Relaxed structures from a DFT study of interstitial W in HfSiO4 (I41/amd)

They can include metastable forms and reference structures, such as a clean host or a free molecule. Learned potentials proposed many of the starting structures, and made any amorphous part.

A periodic cell (Hf42O168Si42W, charge +5, atomic moments summing to 0.9 μB), relaxed in r2SCAN:
253
Lattice="-13.1625 0 5.9708 -6.5812 -13.1625 0 3.2906 3.2906 14.927" pbc="T T T"
O -4.541 -8.155 0.385
Si -3.289 -4.962 0.718
O -6.414 -10.238 1.069
O -6.739 -12.87 1.226
O -9.608 -12.7 1.784
O -3.278 -6.148 1.838
O -3.305 -3.759 1.817
Si -5.328 -10.219 2.227
Si -6.568 -4.909 2.231
Hf -3.4 -1.792 2.168
O -7.802 -8.2 2.603
O -5.379 -8.612 2.745
O -1.177 -1.822 2.657
O -5.354 -1.597 2.659
W -1.206 0.229 2.652
O -11.979 -11.548 3.317
O -7.783 -4.908 3.307
O -5.341 -4.905 3.301
O -7.958 -11.279 3.437
O -5.332 -11.296 3.396
Hf -9.863 -4.898 3.717
Si -6.593 -1.623 3.725
Si -6.698 -8.218 3.768
Hf -3.292 -4.926 3.768
Hf -10.047 -11.301 3.881
O -3.011 -0.364 4.045
O -9.858 -6.955 4.134
O -3.308 -7.035 4.117
O -9.849 -2.846 4.131
O -3.282 -2.811 4.114
O -9.907 -9.342 4.184
O -0.108 -0.271 4.281
O -6.526 -6.973 4.746
O -13.154 -9.469 4.817
O -13.177 -7.05 4.821
O -6.556 -2.838 4.8
O -6.593 -0.408 4.804
O -6.699 -9.4 4.871
Hf -13.149 -5.008 5.192
Hf -6.582 -4.9 5.208
Si -9.82 -1.632 5.2
Si -3.193 -1.588 5.191
Hf -13.226 -11.523 5.255
Hf -6.593 -11.4 5.286
Si -9.868 -8.119 5.258
O -17.74 -11.686 5.623
O -11.088 -4.936 5.636
O -8.648 -4.927 5.626
O -4.495 -4.92 5.613
O -2.072 -4.924 5.621
O -15.281 -11.473 5.693
O -11.12 -11.488 5.68
O -8.684 -11.477 5.69
O -4.443 -1.533 6.226
O -15.265 -8.279 6.335
O -4.519 -8.272 6.262
O -11.085 -8.181 6.32
O -8.642 -8.16 6.314
O -11.051 -1.629 6.268
O -8.624 -1.625 6.302
O -1.986 -1.611 6.272
Hf -13.074 -1.837 6.566
Si -16.527 -11.642 6.677
Hf -13.128 -8.253 6.708
Si -9.863 -4.941 6.707
Si -3.288 -4.924 6.708
Hf -6.536 -1.638 6.696
Si -9.89 -11.499 6.772
Hf -6.575 -8.189 6.762
O -0.002 0.402 7.037
O -13.178 -10.307 7.142
O -6.566 -10.321 7.135
O -13.178 -6.203 7.138
O -6.577 -6.134 7.098
O -13.162 -3.793 7.092
O -6.567 -3.703 7.108
O -6.599 0.431 7.129
O -16.879 -10.304 7.69
O -9.891 -10.279 7.826
O -9.875 -6.147 7.8
O -3.298 -6.149 7.771
O -9.851 -3.721 7.782
O -3.285 -3.694 7.767
O -3.301 0.434 7.815
O -9.884 0.434 7.856
Si -13.162 -11.524 8.22
Hf -9.858 -8.212 8.238
Hf -3.286 -8.226 8.192
Hf -16.311 -8.114 8.211
Si -13.164 -4.99 8.209
Si -6.583 -4.922 8.189
Hf -9.796 -1.698 8.197
Hf -3.284 -1.631 8.217
Si 0.003 1.589 8.189
O -14.348 -8.248 8.622
O -11.931 -8.249 8.624
O -7.784 -8.23 8.618
O -5.363 -8.223 8.606
O -11.891 -1.806 8.551
O -1.203 -1.663 8.649
O -7.773 -1.646 8.617
O -5.346 -1.639 8.588
O -14.408 -11.493 9.27
O -11.955 -11.53 9.301
O -14.383 -4.922 9.286
O -11.955 -4.933 9.291
O -7.799 -4.935 9.271
O -5.369 -4.933 9.261
O -1.213 1.598 9.264
O 1.216 1.587 9.266
Hf -9.863 -11.511 9.716
Si -13.125 -8.256 9.713
Si -6.57 -8.234 9.701
Hf -9.864 -4.958 9.698
Hf -3.307 -4.928 9.675
Si -13.021 -1.832 9.671
Si 0.006 -1.664 9.746
Si -6.551 -1.646 9.69
Hf -16.373 -11.62 9.842
O -16.391 -9.471 10.062
O -9.854 -9.444 10.131
O -9.868 -7.018 10.121
O -3.307 -7.004 10.091
O -9.871 -2.888 10.117
O -3.294 -2.852 10.099
O -9.9 -0.479 10.131
O -3.279 -0.426 10.109
O -13.157 -9.467 10.785
O -6.574 -9.455 10.773
O -13.162 -7.027 10.771
O -6.579 -7.02 10.779
O -6.563 -2.859 10.766
O -6.579 -0.426 10.765
O 0.008 -0.443 10.805
O -13.091 -2.836 10.878
Si -16.448 -8.267 11.175
Si -9.87 -8.23 11.209
Si -3.313 -8.221 11.159
Hf -13.149 -4.996 11.214
Hf -6.6 -4.935 11.165
Si -9.882 -1.696 11.219
Si -3.287 -1.642 11.187
Hf -6.539 1.631 11.214
Hf 0.006 1.634 11.181
O -17.666 -11.552 11.633
O -15.235 -11.567 11.633
O -11.099 -4.955 11.608
O -8.669 -4.942 11.598
O -4.534 -4.924 11.567
O -2.091 -4.911 11.588
O 2.076 1.646 11.591
O -4.489 1.652 11.609
O -2.055 1.66 11.606
O -15.24 -8.243 12.256
O -11.091 -8.23 12.281
O -8.656 -8.226 12.293
O -4.515 -8.226 12.264
O -8.668 -1.667 12.286
O -11.129 -1.623 12.262
O -4.504 -1.625 12.266
O -2.075 -1.643 12.276
Si -3.321 -4.909 12.629
Hf -13.162 -8.255 12.69
Hf -6.602 -8.222 12.661
Si -9.88 -4.944 12.686
Hf -6.577 -1.653 12.672
Hf 0.003 -1.659 12.69
Si -9.87 1.62 12.727
Si -3.269 1.667 12.683
Hf -13.138 -1.745 12.836
O -13.164 -10.318 13.094
O -6.543 -10.285 13.117
O -13.173 -6.183 13.091
O -6.623 -6.159 13.092
O -13.17 -3.768 13.133
O -6.606 -3.718 13.077
O -6.57 0.418 13.092
O 0.009 0.427 13.102
O -3.321 -6.121 13.716
O -3.342 -3.697 13.729
O -16.452 -10.31 13.769
O -9.862 -10.291 13.775
O -9.874 -6.153 13.775
O -9.901 -3.721 13.759
O -9.869 0.405 13.79
O -3.278 0.45 13.761
Hf -3.31 -8.191 14.089
Si -6.645 -4.93 14.149
Hf -9.886 -8.217 14.187
Si -13.177 -4.994 14.2
Hf -9.843 -1.66 14.207
Hf -3.292 -1.597 14.15
Si -6.589 1.631 14.175
Si 0.023 1.646 14.168
O -7.785 -8.254 14.63
O -14.385 -8.232 14.58
O -11.954 -8.231 14.594
O -5.322 -8.113 14.615
O -11.944 -1.671 14.626
O -1.219 -1.661 14.588
O -7.786 -1.643 14.585
O -5.347 -1.644 14.588
O -5.42 -4.94 15.23
O -14.396 -4.967 15.264
O -11.965 -4.971 15.276
O -7.83 -4.917 15.26
O -7.801 1.635 15.254
O -5.37 1.645 15.251
O 1.229 1.592 15.277
O -1.202 1.654 15.262
Hf -3.403 -4.832 15.518
Si -13.176 -8.228 15.665
Si -6.558 -8.11 15.656
Hf -9.906 -4.941 15.672
Si -6.569 -1.625 15.658
Hf -9.869 1.636 15.67
Hf -3.327 1.663 15.65
O -16.468 -9.444 16.068
O -9.893 -9.444 16.095
O -9.888 -7.012 16.096
O -9.872 -2.875 16.084
O -3.255 -2.868 16.107
O -9.861 -0.44 16.098
O -3.27 -0.414 16.069
O -13.178 -9.441 16.747
O -6.571 -2.843 16.736
O -6.578 -0.416 16.743
O -13.182 -7.02 16.761
O -6.657 -6.974 16.798
O -13.165 -2.883 16.779
Hf -6.58 1.649 17.148
Si -9.92 -8.228 17.168
Hf -13.183 -4.949 17.178
Hf -6.637 -4.865 17.152
Si -9.867 -1.661 17.167
O -11.115 -4.967 17.594
O -8.672 -4.934 17.586
O -4.498 1.648 17.56
O -8.646 1.669 17.57
O -15.267 -8.214 18.228
O -8.649 -1.675 18.246
O -11.117 -8.217 18.27
O -11.08 -1.674 18.253
Hf -13.191 -8.232 18.614
Si -9.869 1.657 18.625
Si -9.894 -4.965 18.657
O -13.245 -6.181 19.117
O -13.169 -3.738 19.094
O -6.535 2.878 19.058
O -9.845 0.404 19.687
O -9.889 2.846 19.746
Si -13.208 -4.945 20.175
O -11.935 -1.667 20.565

A periodic cell (Hf42O168Si42W, charge +6), relaxed in r2SCAN:
253
Lattice="-13.1625 0 5.9708 -6.5812 -13.1625 0 3.2906 3.2906 14.927" pbc="T T T"
O -4.542 -8.158 0.377
Si -3.291 -4.979 0.713
O -6.409 -10.237 1.066
O -6.652 -12.865 1.309
O -9.472 -12.762 1.781
O -3.294 -6.159 1.836
O -3.311 -3.777 1.812
Hf -3.44 -1.827 2.14
Si -5.324 -10.216 2.225
Si -6.566 -4.912 2.233
O -1.315 -1.687 2.538
O -7.796 -8.205 2.601
O -5.374 -8.613 2.749
O -5.381 -1.589 2.657
W -1.133 0.139 2.71
O -11.964 -11.571 3.315
O -7.782 -4.915 3.309
O -5.343 -4.908 3.304
O -7.946 -11.354 3.403
O -5.325 -11.295 3.396
Hf -9.854 -4.91 3.735
Si -6.619 -1.623 3.725
Si -6.695 -8.217 3.768
Hf -3.296 -4.933 3.773
Hf -10.039 -11.326 3.894
O -9.856 -6.972 4.136
O -3.312 -7.037 4.12
O -9.884 -2.852 4.14
O -3.314 -2.817 4.109
O -3.041 -0.357 4.079
O -9.889 -9.362 4.185
O -0.089 -0.246 4.335
O -13.147 -9.473 4.819
O -13.173 -7.05 4.827
O -6.524 -6.978 4.753
O -6.577 -2.841 4.796
O -6.614 -0.409 4.804
O -6.709 -9.409 4.864
Hf -13.146 -5.007 5.221
Hf -6.582 -4.903 5.208
Si -9.867 -1.634 5.202
Si -3.245 -1.597 5.184
Hf -13.223 -11.524 5.259
Hf -6.574 -11.383 5.317
Si -9.862 -8.136 5.261
O -17.732 -11.667 5.611
O -11.088 -4.948 5.648
O -8.65 -4.941 5.628
O -4.505 -4.924 5.617
O -2.086 -4.931 5.629
O -15.275 -11.46 5.683
O -11.111 -11.492 5.684
O -8.669 -11.477 5.693
O -4.488 -1.548 6.228
O -15.263 -8.274 6.331
O -4.519 -8.286 6.264
O -11.079 -8.194 6.322
O -8.639 -8.169 6.32
O -11.079 -1.637 6.303
O -8.646 -1.627 6.282
O -2.073 -1.606 6.319
Hf -13.127 -1.837 6.601
Si -16.521 -11.625 6.665
Hf -13.122 -8.248 6.711
Si -9.863 -4.953 6.713
Si -3.302 -4.93 6.715
Hf -6.551 -1.642 6.687
Si -9.88 -11.505 6.776
Hf -6.574 -8.182 6.766
Hf -0.139 -1.765 6.883
O -0.008 0.386 7.049
O -13.163 -10.304 7.139
O -6.547 -10.33 7.144
O -13.161 -6.19 7.146
O -6.576 -6.137 7.103
O -13.171 -3.775 7.124
O -6.575 -3.708 7.107
O -6.603 0.432 7.131
O -16.872 -10.295 7.691
O -9.884 -10.286 7.832
O -9.875 -6.154 7.811
O -3.309 -6.155 7.775
O -9.854 -3.727 7.776
O -3.296 -3.698 7.774
O -9.881 0.448 7.837
O -3.302 0.427 7.817
Hf -9.766 -1.694 8.145
Si -13.15 -11.519 8.216
Hf -9.856 -8.221 8.242
Hf -3.283 -8.233 8.187
Hf -16.307 -8.115 8.209
Si -13.17 -4.979 8.228
Si -6.586 -4.923 8.191
Hf -3.327 -1.635 8.235
Si 0.007 1.578 8.199
O -14.344 -8.247 8.622
O -11.926 -8.249 8.627
O -7.78 -8.232 8.62
O -5.36 -8.223 8.606
O -7.754 -1.661 8.576
O -5.354 -1.64 8.607
O -11.841 -1.755 8.693
O -1.204 -1.683 8.669
O -14.394 -11.462 9.268
O -11.951 -11.542 9.306
O -14.4 -4.973 9.287
O -11.961 -4.906 9.309
O -7.8 -4.948 9.276
O -5.375 -4.923 9.268
O -1.213 1.59 9.266
O 1.219 1.581 9.275
Si -13.122 -8.253 9.715
Si -6.567 -8.237 9.702
Hf -9.861 -4.972 9.698
Hf -3.31 -4.933 9.675
Si 0.06 -1.672 9.716
Si -6.57 -1.649 9.691
Hf -3.284 1.65 9.72
Hf -16.348 -11.587 9.828
O -16.382 -9.468 10.067
O -9.851 -9.445 10.138
O -9.865 -7.018 10.133
O -3.305 -7.005 10.087
O -9.764 -2.893 10.074
O -3.309 -2.856 10.101
O -9.692 -0.453 10.061
O -3.289 -0.429 10.111
Si -12.421 -1.72 10.172
O -13.151 -9.464 10.79
O -6.572 -9.459 10.772
O -13.157 -7.026 10.774
O -6.58 -7.024 10.783
O -6.613 -2.851 10.784
O -13.345 -2.837 10.827
O 0.057 -0.453 10.772
O -6.625 -0.436 10.776
Si -9.801 -1.668 11.113
Si -16.446 -8.264 11.18
Si -9.864 -8.232 11.218
Si -3.31 -8.22 11.154
Hf -13.179 -4.988 11.201
Hf -6.608 -4.947 11.17
Si -3.291 -1.646 11.186
Hf -6.541 1.638 11.216
Hf -0.001 1.629 11.176
O -17.656 -11.592 11.626
O -15.233 -11.568 11.643
O -11.111 -4.899 11.609
O -8.677 -4.933 11.612
O -4.541 -4.919 11.569
O -2.091 -4.905 11.582
O -11.423 -1.538 11.553
O -4.499 1.644 11.613
O 2.068 1.65 11.607
O -2.066 1.653 11.6
O -15.239 -8.245 12.261
O -11.085 -8.228 12.29
O -8.652 -8.225 12.308
O -4.511 -8.228 12.258
O -2.073 -1.651 12.264
O -4.515 -1.628 12.262
O -8.832 -1.666 12.372
Si -3.322 -4.902 12.624
Hf -13.157 -8.255 12.692
Hf -6.594 -8.235 12.662
Si -9.895 -4.919 12.694
Hf -6.561 -1.658 12.675
Hf 0.007 -1.667 12.677
Si -9.869 1.59 12.736
Si -3.277 1.663 12.683
O -13.17 -10.327 13.097
O -6.568 -10.298 13.097
O -13.175 -6.181 13.085
O -6.627 -6.167 13.097
O -13.168 -3.764 13.135
O -6.619 -3.717 13.088
O -6.589 0.403 13.097
O -0.035 0.41 13.069
O -3.32 -6.114 13.709
O -3.346 -3.693 13.726
O -16.457 -10.337 13.777
O -9.872 -10.294 13.774
O -9.877 -6.136 13.779
O -9.942 -3.686 13.768
O -9.911 0.358 13.787
O -3.287 0.445 13.759
Hf -3.292 -8.179 14.074
Si -0.006 1.626 14.137
Hf -9.876 -8.22 14.191
Si -13.175 -5.002 14.2
Si -6.649 -4.939 14.154
Hf -3.276 -1.597 14.153
Si -6.605 1.622 14.177
Hf -9.765 -1.667 14.342
O -11.925 -1.671 14.524
O -14.382 -8.238 14.58
O -11.946 -8.23 14.593
O -5.293 -8.135 14.61
O -7.748 -1.652 14.607
O -5.33 -1.651 14.585
O -1.216 -1.668 14.58
O -7.759 -8.3 14.657
O -5.423 -4.953 15.233
O 1.215 1.549 15.205
O -1.221 1.645 15.247
O -14.395 -4.963 15.26
O -11.961 -4.982 15.274
O -7.835 -4.923 15.267
O -7.819 1.615 15.256
O -5.386 1.634 15.251
Hf -3.4 -4.832 15.514
Hf -3.35 1.66 15.647
Si -13.17 -8.234 15.662
Si -6.514 -8.153 15.662
Hf -9.909 -4.963 15.684
Si -6.525 -1.637 15.681
Hf -9.881 1.649 15.69
O -16.467 -9.445 16.065
O -9.901 -9.449 16.092
O -9.872 -7.021 16.098
O -9.853 -2.877 16.127
O -3.252 -2.868 16.106
O -9.843 -0.447 16.136
O -3.27 -0.416 16.07
O -13.174 -9.448 16.744
O -6.552 -2.859 16.747
O -13.176 -7.025 16.757
O -6.632 -7.027 16.813
O -13.106 -2.888 16.752
O -6.564 -0.426 16.756
Si -9.911 -8.238 17.17
Hf -13.182 -4.955 17.174
Hf -6.63 -4.886 17.156
Si -9.854 -1.663 17.217
Hf -6.597 1.644 17.154
O -11.105 -4.973 17.593
O -8.665 -4.949 17.593
O -4.523 1.646 17.561
O -8.66 1.678 17.583
O -15.262 -8.212 18.22
O -11.108 -8.218 18.269
O -11.074 -1.672 18.278
O -8.636 -1.679 18.277
Hf -13.183 -8.231 18.609
Si -9.879 1.664 18.649
Si -9.888 -4.968 18.663
O -13.239 -6.179 19.108
O -13.17 -3.74 19.081
O -6.568 2.876 19.063
O -9.845 0.408 19.709
O -9.893 2.853 19.774
Si -13.207 -4.945 20.169
O -11.934 -1.676 20.569

A periodic cell (Hf16O64Si16W, charge +6), relaxed in HSE06:
97
Lattice="6.5812 -6.5812 5.9708 6.5812 6.5812 5.9708 -6.5812 -6.5812 5.9708" pbc="T T T"
O -1.299 -1.68 2.543
O 1.303 -1.775 2.718
Hf 3.375 1.562 3.834
O 3.388 -2.905 4.126
O 3.479 -0.471 4.088
Si 0.715 -1.724 4.184
O -0.103 -0.257 4.318
O -0.193 -2.832 4.871
Si 3.324 -1.671 5.135
Hf 0.006 -4.951 5.24
O -4.53 -5.098 5.607
O 1.719 -1.534 5.568
O 2.088 1.526 5.638
O 2.124 -4.986 5.701
O -2.083 -4.868 5.681
O 4.578 -4.878 5.659
O 4.51 1.553 5.681
O 4.3 -1.709 6.393
Hf 6.489 -1.599 6.562
Hf 6.63 4.732 6.641
Si -3.326 -5.03 6.668
Si 3.367 -4.882 6.722
Si 3.277 1.508 6.736
Hf -0.117 -1.754 6.849
O 6.764 -3.676 7.026
O -0.025 -6.167 7.107
O 6.554 2.771 7.127
O 0.053 -3.756 7.179
O 6.632 0.363 7.182
O 6.506 -6.289 7.273
O 3.705 -6.193 7.769
O -3.269 -6.109 7.845
O 3.24 0.314 7.808
O 3.275 2.733 7.8
O 3.197 -3.751 7.865
Hf 3.187 -8.455 8.117
Hf -3.203 -8.25 8.177
Si -0.006 -4.995 8.218
Si 7.85 -3.67 8.177
Si 6.584 1.595 8.254
Hf 3.366 -1.67 8.364
O -1.167 -8.27 8.553
O 1.237 -8.151 8.621
O 1.239 -1.658 8.556
O 5.421 -1.653 8.593
W 5.463 -6.443 8.666
O 7.809 -2.049 8.678
O -1.187 -1.687 8.675
O 1.197 -5.095 9.305
O -1.219 -4.881 9.284
O 7.837 -4.738 9.344
O 5.359 1.584 9.309
O 7.792 1.693 9.337
O 5.22 -4.797 9.365
Si -0.006 -8.237 9.655
Si 0.079 -1.664 9.716
Si 6.534 -1.66 9.741
Hf 3.296 1.624 9.716
Hf 9.886 1.634 9.726
Hf 3.135 -4.829 9.863
O 9.916 -2.906 10.037
O 3.215 -9.431 10.109
O 3.552 -6.979 10.066
O 9.857 -0.474 10.105
O 3.352 -0.434 10.144
O 3.271 -2.825 10.196
O -0.033 -9.442 10.722
O 0.122 -2.919 10.749
O 6.68 -0.428 10.736
O -0.125 -7.035 10.752
O 6.491 -2.844 10.826
O 0.042 -0.484 10.816
Hf 0.017 -11.522 11.101
Si 9.901 -1.722 11.15
Si 3.296 -8.199 11.169
Hf -0.022 -4.985 11.215
Hf 6.589 -4.833 11.267
Si 3.303 -1.599 11.256
O 2.054 -4.944 11.664
O 4.493 -4.935 11.666
O 2.048 -8.094 12.222
O 11.116 -1.78 12.206
O 8.683 -1.732 12.244
O 4.469 -8.242 12.327
O 2.097 -1.613 12.323
O 4.533 -1.605 12.283
Si 3.289 -4.923 12.734
Hf 6.593 -1.639 12.689
O 6.567 -6.209 13.018
O 6.638 -3.76 13.111
O 2.87 -10.28 13.632
O 3.251 -6.137 13.809
O 3.298 -3.723 13.791
Si 6.588 -5.015 14.148
Hf 3.379 -8.105 14.193
O 5.378 -5.03 15.23
O 7.794 -4.996 15.233

A periodic cell (Hf16O64Si16W, charge +5, net moment 1 μB), relaxed in HSE06:
97
Lattice="6.5812 -6.5812 5.9708 6.5812 6.5812 5.9708 -6.5812 -6.5812 5.9708" pbc="T T T"
O 1.237 -1.84 2.583
O -1.202 -1.839 2.659
Si 0.11 -1.854 3.698
Hf 3.346 1.536 3.847
O 3.25 -0.492 4.141
O 3.262 -2.898 4.157
O -0.127 -0.303 4.279
O 0.066 -2.842 4.918
Hf 0.015 -4.977 5.244
Si 3.248 -1.696 5.225
O -4.534 -5.11 5.603
O 4.55 -4.863 5.648
O 2.099 -5.012 5.677
O -2.083 -4.867 5.681
O 2.067 1.57 5.652
O 4.496 1.556 5.667
O 4.468 -1.701 6.288
O 2.035 -1.613 6.291
Hf 6.506 -1.616 6.56
Hf 6.644 4.729 6.607
Si -3.329 -5.04 6.665
Si 3.329 -4.876 6.705
Si 3.268 1.559 6.731
Hf 0.037 -1.738 6.825
O 6.781 -3.695 7.018
O -0.027 -6.181 7.104
O 6.544 2.752 7.104
O 6.413 -6.306 7.211
O 0.018 -3.767 7.181
O 6.62 0.35 7.172
O -3.706 -3.707 7.663
O 3.579 -6.167 7.756
O -3.28 -6.122 7.846
O 3.194 -3.736 7.834
O 3.303 0.383 7.816
O 3.263 2.781 7.794
Hf 3.185 -8.403 8.132
Hf -3.263 -8.253 8.203
Si -0.026 -5.003 8.214
Si 7.854 -3.67 8.179
Hf 3.301 -1.646 8.213
Si 6.58 1.578 8.236
O -1.213 -8.258 8.585
O 1.214 -8.182 8.596
W 5.383 -6.376 8.626
O -1.181 -1.684 8.637
O 5.393 -1.67 8.567
O 1.228 -1.647 8.641
O 7.801 -2.052 8.671
O 1.181 -5.071 9.299
O -1.242 -4.938 9.282
O 7.834 -4.74 9.342
O 7.793 1.648 9.309
O 5.373 1.654 9.315
O 5.211 -4.732 9.403
Si -0.015 -8.252 9.649
Si 0.031 -1.669 9.721
Si 6.496 -1.675 9.719
Hf 3.29 1.624 9.699
Hf 9.871 1.644 9.725
Hf 3.133 -4.776 9.84
O 3.572 -6.982 10.026
O 3.227 -9.418 10.106
O 9.936 -2.909 10.05
O 3.255 -2.798 10.146
O 9.879 -0.478 10.097
O 3.367 -0.412 10.105
O 0.004 -9.463 10.707
O -0.07 -7.042 10.738
O 0.057 -2.932 10.744
O 6.642 -0.437 10.715
O 6.489 -2.847 10.822
O -0.012 -0.488 10.814
Hf 0.002 -11.531 11.107
Si 3.341 -8.19 11.168
Hf -0.03 -5.003 11.204
Hf 6.561 -4.853 11.23
Si 9.899 -1.715 11.158
Si 3.31 -1.579 11.208
O 2.044 -4.929 11.655
O 4.474 -4.925 11.662
O 2.106 -8.085 12.228
O 8.667 -1.718 12.235
O 4.545 -8.242 12.276
O 11.092 -1.748 12.267
O 2.092 -1.598 12.267
O 4.513 -1.608 12.278
Si 3.274 -4.919 12.729
Hf 6.567 -1.657 12.678
O 6.558 -6.197 13.005
O 6.601 -3.756 13.101
O 3.258 -6.137 13.799
O 3.289 -3.72 13.794
Si 6.575 -5.009 14.138
Hf 3.417 -8.109 14.162
O 5.368 -5.019 15.228
O 7.785 -5.005 15.221

A periodic cell (Hf16O64Si16W, charge +4, net moment 2 μB), relaxed in HSE06:
97
Lattice="6.5812 -6.5812 5.9708 6.5812 6.5812 5.9708 -6.5812 -6.5812 5.9708" pbc="T T T"
W 1.648 0.138 1.496
O -1.206 -1.707 2.624
O 1.236 -1.461 2.657
Si -0.042 -1.604 3.744
Hf 3.428 1.701 3.787
O 3.329 -0.43 4.106
O 3.336 -2.857 4.179
O 0.062 -2.83 4.773
O -0.03 -0.37 4.787
Hf 0.041 -4.921 5.187
Si 3.299 -1.61 5.241
O -2.063 -4.804 5.492
O 2.073 1.64 5.535
O 4.455 -4.932 5.619
O 4.507 1.679 5.634
O 2.065 -4.934 5.652
O -4.556 -5.121 6.066
O 2.078 -1.618 6.295
O 4.511 -1.597 6.305
Hf 6.339 4.77 6.593
Si 3.265 -4.921 6.736
Si -3.026 -4.804 6.72
Hf 0.001 -1.637 6.723
Hf 6.584 -1.599 6.729
Si 3.25 1.657 6.666
O -0.036 -6.131 7.115
O -0.02 -3.712 7.114
O 6.42 -3.682 7.092
O 6.605 0.444 7.108
O 6.638 2.85 7.109
O 6.254 -6.127 7.19
O -2.957 -6.146 7.719
O 3.249 2.87 7.745
O 3.327 -6.129 7.812
O -3.129 -3.698 7.843
O 3.309 -3.71 7.808
O 3.257 0.457 7.755
Hf 3.266 -8.197 8.222
Si 0.025 -4.922 8.189
Si 6.321 -4.793 8.206
Hf 3.288 -1.636 8.203
Si 6.615 1.635 8.188
Hf -3.045 -8.394 8.327
O 1.253 -8.187 8.618
O 7.78 -1.665 8.611
O -1.221 -1.605 8.616
O 1.215 -1.617 8.629
O 5.351 -1.642 8.645
O -1.114 -8.258 8.653
O 7.842 -5.124 8.864
O 5.387 1.662 9.219
O -1.166 -4.94 9.305
O 1.225 -4.928 9.272
O 7.801 1.65 9.286
O 5.352 -4.816 9.431
Hf 3.358 1.669 9.56
Si 0.099 -8.221 9.729
Hf 3.249 -4.917 9.74
Si -0.009 -1.611 9.68
Si 6.577 -1.65 9.704
Hf 9.84 1.615 9.723
O 3.238 -9.457 10.113
O 3.309 -7.011 10.121
O 9.81 -2.856 10.111
O 3.319 -0.364 10.148
O 9.841 -0.429 10.109
O 3.229 -2.823 10.153
O -0.044 -2.857 10.743
O 0.061 -9.438 10.786
O 0.04 -7.01 10.786
O 6.64 -2.881 10.772
O -0.045 -0.431 10.812
O 6.562 -0.433 10.778
Hf -0.14 -11.462 11.139
Si 3.295 -8.232 11.19
Hf 0.03 -4.966 11.171
Si 3.336 -1.601 11.186
Si 9.777 -1.639 11.166
Hf 6.511 -4.913 11.339
O 2.069 -4.928 11.61
O 4.484 -4.917 11.678
O 10.987 -1.677 12.245
O 2.092 -8.257 12.283
O 4.517 -8.23 12.253
O 4.505 -1.72 12.297
O 8.621 -1.601 12.276
O 2.06 -1.461 12.286
Si 3.256 -4.948 12.708
Hf 6.609 -1.618 12.672
O 6.612 -6.127 13.142
O 6.625 -3.711 13.149
O 3.265 -6.142 13.784
O 3.23 -3.734 13.789
Hf 3.289 -8.185 14.164
Si 6.621 -4.924 14.228
O 5.363 -4.899 15.261
O 7.798 -4.94 15.36

A periodic cell (Hf16O64Si16W, charge +3, net moment 3 μB), relaxed in HSE06:
97
Lattice="6.5812 -6.5812 5.9708 6.5812 6.5812 5.9708 -6.5812 -6.5812 5.9708" pbc="T T T"
W 1.637 0.093 1.489
O -1.225 -1.743 2.636
O 1.213 -1.562 2.653
Si -0.043 -1.64 3.741
Hf 3.383 1.671 3.768
O 3.309 -0.455 4.095
O 3.322 -2.883 4.17
O 0.04 -2.857 4.789
O -0.04 -0.4 4.778
Hf 0.03 -4.943 5.191
Si 3.286 -1.634 5.227
O -2.061 -4.817 5.507
O 2.064 -4.957 5.644
O 4.46 -4.958 5.614
O 2.066 1.617 5.554
O 4.497 1.648 5.63
O -4.554 -5.051 5.976
O 2.067 -1.639 6.287
O 4.498 -1.621 6.296
Hf 6.377 4.752 6.627
Si 3.268 -4.946 6.727
Si -3.086 -4.803 6.7
Hf -0.007 -1.657 6.721
Hf 6.574 -1.631 6.715
Si 3.251 1.632 6.676
O -0.036 -6.153 7.112
O -0.017 -3.731 7.123
O 6.414 -3.701 7.08
O 6.594 0.408 7.111
O 6.614 2.808 7.104
O 6.246 -6.14 7.214
O -2.971 -6.141 7.704
O 3.312 -6.153 7.807
O -3.139 -3.701 7.839
O 3.292 -3.732 7.796
O 3.256 0.43 7.764
O 3.244 2.845 7.755
Hf 3.261 -8.227 8.22
Si 0.007 -4.946 8.192
Si 6.361 -4.803 8.219
Hf 3.282 -1.658 8.197
Si 6.598 1.601 8.191
Hf -3.101 -8.412 8.293
O -1.144 -8.278 8.637
O 1.238 -8.209 8.616
O 5.349 -1.668 8.634
O 7.776 -1.684 8.611
O -1.223 -1.621 8.624
O 1.208 -1.639 8.632
O 7.829 -5.051 8.943
O 5.37 1.632 9.226
O -1.184 -4.957 9.305
O 1.212 -4.957 9.274
O 7.791 1.625 9.283
O 5.336 -4.817 9.412
Hf 3.333 1.641 9.593
Si 0.067 -8.244 9.714
Hf 3.245 -4.944 9.728
Si 6.571 -1.669 9.699
Si -0.011 -1.634 9.692
Hf 9.845 1.594 9.717
O 3.227 -9.475 10.117
O 3.303 -7.033 10.117
O 3.236 -2.857 10.129
O 9.815 -2.878 10.117
O 9.84 -0.453 10.114
O 3.316 -0.4 10.141
O -0.047 -2.883 10.749
O 0.041 -9.459 10.773
O 0.017 -7.034 10.775
O 6.63 -2.893 10.773
O -0.034 -0.455 10.824
O 6.554 -0.452 10.773
Hf -0.108 -11.49 11.15
Si 3.285 -8.25 11.19
Hf 0.013 -4.988 11.171
Si 9.79 -1.662 11.176
Si 3.318 -1.64 11.178
Hf 6.523 -4.941 11.298
O 2.065 -4.956 11.607
O 4.486 -4.95 11.664
O 2.08 -8.265 12.279
O 4.508 -8.249 12.255
O 4.5 -1.743 12.282
O 11 -1.696 12.253
O 2.063 -1.562 12.266
O 8.619 -1.628 12.274
Si 3.259 -4.981 12.698
Hf 6.595 -1.646 12.672
O 6.601 -6.152 13.126
O 6.613 -3.736 13.134
O 3.262 -6.174 13.779
O 3.242 -3.774 13.786
Hf 3.283 -8.212 14.172
Si 6.606 -4.949 14.214
O 7.791 -4.964 15.335
O 5.36 -4.934 15.259
